Relaxed structures: AgInTe2

Films of AgInTe2 with (110) faces were cut to different thicknesses. Each has the bulk's composition, and bare surfaces. The in-plane lattice was held at the bulk's, and all atoms relaxed.

The (110) surface of AgInTe2 (I-42d), 4.5 Å film, relaxed in LDA (VASP):
8
Lattice="7.7645 0.0005 0 -2.5528 7.3329 0 0 0 15.3416" pbc="T T F"
Te 2.435 1.298 6.064
Te 4.978 4.539 6.612
In -2.048 7.131 7.21
Ag 2.478 3.532 7.486
Ag 1.202 7.199 7.855
In -0.771 3.464 8.132
Te 6.255 0.873 8.73
Te 1.159 4.964 9.277

The (110) surface of AgInTe2 (I-42d), 6.7 Å film, relaxed in LDA (VASP):
12
Lattice="7.7645 0.0005 0 -2.5528 7.3329 0 0 0 17.5907" pbc="T T F"
Te 2.523 0.898 6.203
Te 5.165 4.497 6.503
Ag 2.846 3.301 7.322
In -2.25 7.13 7.272
Te 1.217 4.955 8.731
Ag 3.124 0.539 8.795
In -1.256 3.652 8.795
Te 6.091 0.889 8.86
In 2.897 3.448 10.319
Ag -2.128 7.226 10.269
Te 5.269 4.644 11.088
Te 2.588 0.989 11.387

The (110) surface of AgInTe2 (I-42d), 9.0 Å film, relaxed in LDA (VASP):
16
Lattice="7.7645 0.0005 0 -2.5528 7.3329 0 0 0 19.8399" pbc="T T F"
Te 2.596 0.958 6.117
Te 5.207 4.594 6.499
Ag 2.907 3.353 7.185
In -2.127 7.222 7.267
Ag 3.505 0.179 8.541
In 6.438 3.705 8.816
Te 1.266 4.745 8.763
Te 6.214 0.911 8.92
Te 2.331 0.91 10.92
In 2.556 3.705 11.024
Te 5.148 4.745 11.077
Ag 7.387 0.18 11.299
In 1.755 7.223 12.572
Ag -0.976 3.353 12.655
Te 1.325 4.594 13.341
Te 6.478 0.958 13.723
